Tetragonal Mg2PdH4 from first principles

This crystal was built from Ca2PdH4 (I4/mmm) by replacing Ca by Mg.

Method
VASP relaxed the cell in r2SCAN, with PBE PAW potentials (H, Mg, Pd), a 520 eV cutoff, Gaussian smearing of 0.1 eV. A copy was also relaxed with PBEsol (Quantum ESPRESSO) and the machine-learned potential MACE-MPA-0.

Computing times, on virtual CPUs of a shared Intel Xeon server
Method | k-points | One run
r2SCAN (VASP) | 10×10×10 | not given
PBEsol (Quantum ESPRESSO) | 10×10×10 | 88 s on 1 CPU
HSE06 (VASP) | 10×10×10 | not given
MACE-MPA-0 | n/a | under 1 s on 1 CPU
One run is the wall time to compute the 7-atom cell from scratch, at fixed geometry with those k-points, plus any analysis of its bands, orbitals and charges, which differs between methods. HSE06 (VASP) takes its exact exchange from every second k-point along each axis.

The density of states is a broadened average over interpolated bands, and can be 20% or more from the value at the Fermi level itself.

Properties
Property | Method and value
Formation energy (eV/atom) | r2SCAN gives −0.248, PBEsol gives −0.266, MACE-MPA-0 gives −0.249
Volume per atom (Å³) | r2SCAN gives 9.05, PBEsol gives 8.94, MACE-MPA-0 gives 9.10
Bulk modulus (GPa) | PBEsol gives 78, MACE-MPA-0 gives 72
Density of states at E_F (states/eV per atom) | r2SCAN gives 0.11, PBEsol gives 0.12
Shear modulus (GPa) | PBEsol gives 42, MACE-MPA-0 gives 37
Debye temperature from elasticity (K) | PBEsol gives 506, MACE-MPA-0 gives 472
Highest phonon at Γ (cm⁻¹) | PBEsol gives 1903, MACE-MPA-0 gives 1913

It has no band gap in r2SCAN. It has none in HSE06 either. Local-orbital LDA in the program SIESTA disagrees on the formation energy, giving −0.394 eV/atom.

Stability
At 0 K, PBEsol finds no imaginary vibration at the zone centre.

Structure
The crystal is tetragonal (I4/mmm). Its primitive cell in POSCAR format:
Mg2PdH4
1.0
0 -3.1238 0
-3.1238 0 0
1.5619 -1.5619 -6.4909
H Mg Pd
4 2 1
Direct
0.75 0.75 0.5
0.25 0.25 0.5
0.125 0.875 0.75
0.875 0.125 0.25
0.3438 0.6562 0.3125
0.6562 0.3438 0.6875
0 0 0